TaNbNi2 (Imma)

TaNbNi2 was modelled from TaNi (P4/nmm) by replacing 50% of the Ta by Nb in an ordered pattern.

How was it computed?
The geometry is from r2SCAN (our DFT code, 500 eV cutoff) under symmetry constraints. Values from the hybrid HSE06 (our DFT code) and PBEsol (our DFT code) follow a separate relaxation.

Computing times, on virtual CPUs of a shared AMD EPYC server
Method | k-points | One run
r2SCAN (our DFT code) | 9×9×9 | 1.7 min on 1 CPU
PBEsol (our DFT code) | 9×9×9 | 69 s on 1 CPU
r2SCAN+rVV10 (our DFT code) | 9×9×9 | 60 s on 1 CPU
HSE06 (our DFT code) | 7×7×7 | 86 s on 6 CPUs
One run is the wall time to compute the 8-atom cell from scratch, at fixed geometry with those k-points, plus any analysis of its bands, orbitals and charges, which differs between methods.

The properties listed below are for a state with no moment on Ni. HSE06 tends to make a metal's bands too wide and its moments too large, so a GGA is often nearer to measurement. The density of states is a broadened average over interpolated bands, and can be 20% or more from the value at the Fermi level itself.

Where are the atoms?
The crystal is orthorhombic, Imma (No. 74), with a = 4.454 Å, b = 4.454 Å, c = 11.551 Å. Its sites are Ni 4e (0, 1/4, 0.5584), 4e (0, 1/4, 0.0576); Nb 4e (0, 1/4, 0.3298); Ta 4e (0, 3/4, 0.1692).

What is known of its stability?
At 0 K, PBEsol finds no imaginary vibration at the zone centre, though the machine-learned potential MACE-MPA-0 finds it unstable, with imaginary vibration in a supercell of 64 atoms (down to 28i cm⁻¹).

What does the calculation predict?
Property | Method and value
Formation energy (eV/atom) | r2SCAN gives −0.187, HSE06 gives −0.194, PBEsol gives −0.206
Volume per atom (Å³) | r2SCAN gives 14.32, HSE06 gives 14.26, PBEsol gives 14.10
Bulk modulus (GPa) | r2SCAN gives 216, HSE06 gives 220, PBEsol gives 220
Density of states within 0.4 eV of E_F (states/eV per atom) | r2SCAN gives 0.57, HSE06 gives 0.45, PBEsol gives 0.63

It has no band gap in r2SCAN, and the states at the Fermi level are mainly Ni d, Nb d and Ta d. It has none in HSE06 either. VdW-DF2 in the program VASP disagrees on the volume per atom, giving 15.53 Å³. The machine-learned potential MACE-MPA-0 disagrees on the bulk modulus, giving 152 GPa.